Relaxed structures: CaYCu2Ga4

Films of CaYCu2Ga4 with (110) faces were cut to different thicknesses. Each has the bulk's composition, and bare surfaces. Indices refer to the conventional cell of the ordered crystal (Amm2). The in-plane lattice was held at the bulk's, and all atoms relaxed.

The (110) surface of CaYCu2Ga4 (Amm2), 3.6 Å film, relaxed in r2SCAN:
16
Lattice="7.8448 0 0 0 10.0887 0 0 0 16.1797" pbc="T T F"
Ca 5.762 6.082 6.452
Ga 7.761 0.084 6.971
Cu 6.019 1.708 7.099
Ga 2.708 5.17 7.291
Y 1.192 2.672 7.578
Ga 5.596 8.971 7.631
Ga 4.161 3.074 7.674
Cu 3.886 0.641 8.059
Cu 0.469 5.685 8.12
Ga 6.605 3.927 8.549
Ga 0.194 8.118 8.506
Y 3.163 7.716 8.602
Ga 1.647 0.126 8.889
Cu 6.181 6.753 9.081
Ga 4.439 5.128 9.209
Ca 6.438 1.038 9.728

The (110) surface of CaYCu2Ga4 (Amm2), 3.6 Å film, relaxed in PBEsol:
16
Lattice="7.7895 0 0 0 9.9927 0 0 0 16.1797" pbc="T T F"
Ca 5.725 5.994 6.471
Ga 7.738 0.084 6.947
Cu 6.005 1.712 7.109
Ga 2.676 5.139 7.268
Y 1.182 2.654 7.59
Ga 5.56 8.879 7.606
Ga 4.12 3.04 7.672
Cu 3.867 0.628 8.043
Cu 0.457 5.624 8.137
Ga 0.205 8.037 8.507
Ga 6.554 3.883 8.573
Y 3.142 7.651 8.589
Ga 1.648 0.143 8.911
Cu 6.109 6.709 9.071
Ga 4.376 5.08 9.233
Ca 6.389 0.998 9.709

The (110) surface of CaYCu2Ga4 (Amm2), 5.3 Å film, relaxed in r2SCAN:
24
Lattice="7.8448 0 0 0 10.0887 0 0 0 17.9586" pbc="T T F"
Ga 1.574 5.527 6.636
Ga 5.454 7.911 6.596
Ca 6.549 5.005 6.69
Y 2.707 8.317 7.207
Ga 7.707 7.766 7.741
Ga 0.691 0.34 7.781
Cu 6.979 2.227 7.825
Cu 3.042 1.131 7.876
Ga 4.596 3.047 7.884
Ga 3.81 5.567 7.921
Y 1.596 3.363 8.979
Cu 1.596 6.349 8.979
Cu 5.518 7.049 8.979
Ca 5.518 10.078 8.979
Ga 7.227 5.567 10.038
Cu 0.15 1.131 10.083
Cu 4.058 2.227 10.134
Ga 6.441 3.047 10.075
Ga 2.501 0.34 10.178
Ga 3.33 7.766 10.218
Y 0.485 8.317 10.752
Ca 4.488 5.005 11.269
Ga 1.618 5.527 11.322
Ga 5.583 7.911 11.363

The (110) surface of CaYCu2Ga4 (Amm2), 5.3 Å film, relaxed in PBEsol:
24
Lattice="7.7895 0 0 0 9.9927 0 0 0 17.9586" pbc="T T F"
Ga 1.593 5.45 6.618
Ga 5.433 7.874 6.571
Ca 6.513 4.979 6.739
Y 2.709 8.225 7.255
Ga 7.666 7.693 7.741
Ga 0.687 0.328 7.785
Cu 6.942 2.22 7.822
Cu 3.029 1.105 7.864
Ga 4.568 3.009 7.873
Ga 3.797 5.507 7.969
Ca 5.48 0.008 8.979
Y 1.585 3.308 8.979
Cu 1.585 6.258 8.979
Cu 5.48 7.022 8.979
Ga 7.162 5.507 9.99
Cu 0.141 1.105 10.094
Cu 4.017 2.22 10.136
Ga 6.391 3.009 10.085
Ga 2.483 0.328 10.174
Ga 3.293 7.693 10.217
Y 0.461 8.225 10.704
Ca 4.446 4.979 11.219
Ga 1.576 5.45 11.341
Ga 5.526 7.874 11.387

The (110) surface of CaYCu2Ga4 (Amm2), 7.1 Å film, relaxed in r2SCAN:
32
Lattice="7.8448 0 0 0 10.0887 0 0 0 19.7375" pbc="T T F"
Ca 6.282 4.97 6.512
Ga 1.108 5.781 7.018
Y 2.454 8.399 7.148
Cu 6.748 2.153 7.481
Ga 4.443 2.964 7.584
Ga 3.526 5.432 7.649
Ga 5.085 7.515 7.611
Cu 2.951 1.046 7.799
Ga 0.555 0.398 7.859
Ga 7.615 7.805 8.02
Y 1.398 3.262 8.574
Ca 5.574 0.075 9.014
Cu 1.866 6.343 9.375
Ga 7.452 5.409 9.653
Ga 6.326 3.041 9.782
Cu 3.883 2.299 9.858
Cu 5.991 7.343 9.879
Ga 3.547 8.085 9.955
Ga 2.422 0.365 10.084
Cu 0.163 1.299 10.362
Ca 4.299 5.12 10.724
Y 0.631 8.307 11.163
Ga 2.259 2.76 11.717
Ga 1.474 5.442 11.878
Cu 6.922 6.09 11.938
Ga 6.347 0.388 12.088
Ga 4.788 2.471 12.127
Ga 5.431 8.009 12.154
Cu 3.126 7.197 12.256
Y 7.419 3.355 12.59
Ga 0.921 0.737 12.72
Ca 3.592 10.014 13.225

The (110) surface of CaYCu2Ga4 (Amm2), 7.1 Å film, relaxed in PBEsol:
32
Lattice="7.7895 0 0 0 9.9927 0 0 0 19.7375" pbc="T T F"
Ca 6.249 4.912 6.523
Ga 1.109 5.733 7.013
Y 2.46 8.318 7.174
Cu 6.72 2.144 7.481
Ga 4.413 2.914 7.549
Ga 5.076 7.433 7.634
Ga 3.519 5.367 7.672
Cu 2.936 1.02 7.819
Ga 0.558 0.386 7.901
Ga 7.587 7.758 8.051
Y 1.385 3.235 8.589
Ca 5.529 0.088 9.021
Cu 1.851 6.283 9.368
Ga 7.377 5.355 9.618
Cu 3.849 2.302 9.835
Ga 6.276 3.008 9.78
Cu 5.955 7.299 9.903
Ga 3.528 8.004 9.958
Ga 2.427 0.359 10.119
Cu 0.163 1.286 10.37
Ca 4.275 5.085 10.717
Y 0.63 8.231 11.148
Ga 2.217 2.762 11.686
Ga 1.457 5.383 11.837
Cu 6.868 6.016 11.919
Ga 6.285 0.37 12.065
Ga 4.728 2.436 12.104
Ga 5.392 7.91 12.189
Cu 3.084 7.14 12.257
Y 7.344 3.321 12.563
Ga 0.906 0.737 12.725
Ca 3.556 9.908 13.214
